Relaxed structures: SnSi5C6

In SnSi5C6, every Sn atom was replaced by Ge or Nb. Each began in the structure of SnSi5C6, and the atoms and the lattice relaxed within its symmetry.

GeSi5C6 (P3m1), held on the lattice of SnSi5C6, relaxed in PBEsol (VASP):
{"group": "P3m1", "cell": {"a": 3.158, "c": 15.592}, "sites": [["C", "1a", 0, 0, 0.2031], ["C", "1a", 0, 0, 0.5441], ["C", "1b", "1/3", "2/3", 0.3796], ["C", "1b", "1/3", "2/3", 0.8736], ["C", "1c", "2/3", "1/3", 0.0391], ["C", "1c", "2/3", "1/3", 0.7089], ["Ge", "1a", 0, 0, 0.3335], ["Si", "1a", 0, 0, 0.6679], ["Si", "1b", "1/3", "2/3", 0.503], ["Si", "1b", "1/3", "2/3", 0.9978], ["Si", "1c", "2/3", "1/3", 0.1629], ["Si", "1c", "2/3", "1/3", 0.8327]]}
